Relaxed structures: WCr3O8

Biaxial strain was applied to WCr3O8 in the (001) plane. Positive strain is tensile. Indices refer to the conventional cell of the ordered crystal (Pm). The atoms and the rest of the lattice relaxed, so that the only stress is the imposed one.

WCr3O8 (Pm), -0.5% biaxial strain in the (001) plane, spin-polarized, relaxed in PBE:
{"group": "Pm", "cell": {"a": 4.8, "b": 2.927, "c": 9.575, "beta": 90.86}, "sites": [["Cr", "1a", 0.0211, 0, 0.1517], ["Cr", "1a", 0.4759, 0, 0.6213], ["Cr", "1b", 0.5274, 0.5, 0.3586], ["O", "1a", 0.1967, 0, 0.7801], ["O", "1a", 0.3187, 0, 0.276], ["O", "1a", 0.6996, 0, 0.4598], ["O", "1a", 0.7756, 0, 0.9683], ["O", "1b", 0.1895, 0.5, 0.0376], ["O", "1b", 0.3059, 0.5, 0.5293], ["O", "1b", 0.6974, 0.5, 0.7252], ["O", "1b", 0.8203, 0.5, 0.2273], ["W", "1b", 0.9719, 0.5, 0.8648]]}

WCr3O8 (Pm), -1% biaxial strain in the (001) plane, spin-polarized, relaxed in PBE:
{"group": "Pm", "cell": {"a": 4.776, "b": 2.912, "c": 9.612, "beta": 90.87}, "sites": [["Cr", "1a", 0.0194, 0, 0.1513], ["Cr", "1a", 0.4775, 0, 0.6212], ["Cr", "1b", 0.5258, 0.5, 0.3589], ["O", "1a", 0.2009, 0, 0.7809], ["O", "1a", 0.3158, 0, 0.2766], ["O", "1a", 0.7005, 0, 0.4595], ["O", "1a", 0.774, 0, 0.9679], ["O", "1b", 0.1905, 0.5, 0.0379], ["O", "1b", 0.3046, 0.5, 0.5297], ["O", "1b", 0.7005, 0.5, 0.7246], ["O", "1b", 0.8172, 0.5, 0.2266], ["W", "1b", 0.9735, 0.5, 0.8651]]}

WCr3O8 (Pm), -1.5% biaxial strain in the (001) plane, spin-polarized, relaxed in PBE:
{"group": "Pm", "cell": {"a": 4.752, "b": 2.897, "c": 9.649, "beta": 90.87}, "sites": [["Cr", "1a", 0.0177, 0, 0.1509], ["Cr", "1a", 0.479, 0, 0.621], ["Cr", "1b", 0.5241, 0.5, 0.3593], ["O", "1a", 0.205, 0, 0.7816], ["O", "1a", 0.3127, 0, 0.2772], ["O", "1a", 0.7013, 0, 0.4592], ["O", "1a", 0.7724, 0, 0.9675], ["O", "1b", 0.1916, 0.5, 0.0381], ["O", "1b", 0.3034, 0.5, 0.5301], ["O", "1b", 0.7036, 0.5, 0.724], ["O", "1b", 0.8139, 0.5, 0.2258], ["W", "1b", 0.9751, 0.5, 0.8653]]}

WCr3O8 (Pm), -1.5% biaxial strain in the (001) plane, other dimensions held, spin-polarized, relaxed in PBE:
{"group": "Pm", "cell": {"a": 4.752, "b": 2.897, "c": 9.538, "beta": 90.86}, "sites": [["Cr", "1a", 0.0233, 0, 0.151], ["Cr", "1a", 0.4729, 0, 0.6211], ["Cr", "1b", 0.5296, 0.5, 0.3592], ["O", "1a", 0.1968, 0, 0.7796], ["O", "1a", 0.3212, 0, 0.2757], ["O", "1a", 0.7041, 0, 0.4611], ["O", "1a", 0.7704, 0, 0.9702], ["O", "1b", 0.1952, 0.5, 0.0367], ["O", "1b", 0.3002, 0.5, 0.5279], ["O", "1b", 0.6943, 0.5, 0.7247], ["O", "1b", 0.8224, 0.5, 0.2275], ["W", "1b", 0.9697, 0.5, 0.8653]]}
